MoWReS6 (Cm)

MoWReS6 was built from Mo2ReS6 (Cm; itself made from MoS2 by substitution) by replacing 50% of the Mo by W in an ordered pattern.

Structure relaxed by PBE+D3(BJ) in the program VASP. Relaxed separately: r2SCAN+rVV10 (VASP).

Computing times, on virtual CPUs of a shared server
Method | k-points | One run
PBE+D3(BJ) (VASP) | 10×6×10 | 3.6 min on 4 CPUs
r2SCAN+rVV10 (VASP) | 10×6×10 | 5 min on 16 CPUs
One run is the wall time to compute the 9-atom cell from scratch, at fixed geometry with those k-points, plus any analysis of its bands, orbitals and charges, which differs between methods.

The density of states is a broadened average over interpolated bands, and can be 20% or more from the value at the Fermi level itself. The orbitals' densities at the program's own Fermi level add up to more than the PBE+D3(BJ) density of states. Two such values in three are over 10% too low, and some by half. The formation energy's elemental references include the S8 molecule.

The crystal is monoclinic (Cm). Its primitive cell in JSON:
{"lattice_angstrom": [[0.5924, -3.087, 0.0], [-1.7678, -0.3393, -6.008], [7.6877, 3.0757, -0.0043]], "species": ["S", "S", "S", "S", "S", "S", "W", "Mo", "Re"], "fractional": [[0.1926, 0.7361, 0.3852], [0.2514, 0.2653, 0.5028], [0.861, 0.7392, 0.7221], [0.9187, 0.2617, 0.8373], [0.5259, 0.7378, 0.0519], [0.5838, 0.2634, 0.1676], [0.6671, 0.001, 0.3342], [0.3328, 0.0004, 0.6656], [0.0007, 0.0011, 0.0013]]}

Property | Method and value
Formation energy (eV/atom) | PBE+D3(BJ) gives −0.774
Volume per atom (Å³) | PBE+D3(BJ) gives 17.06, r2SCAN+rVV10 gives 17.99
Density of states within 0.4 eV of E_F (states/eV per atom) | PBE+D3(BJ) gives 0.41, r2SCAN+rVV10 gives 0.41

It has no band gap in PBE+D3(BJ), and the states at the Fermi level are mainly Re d and Mo d.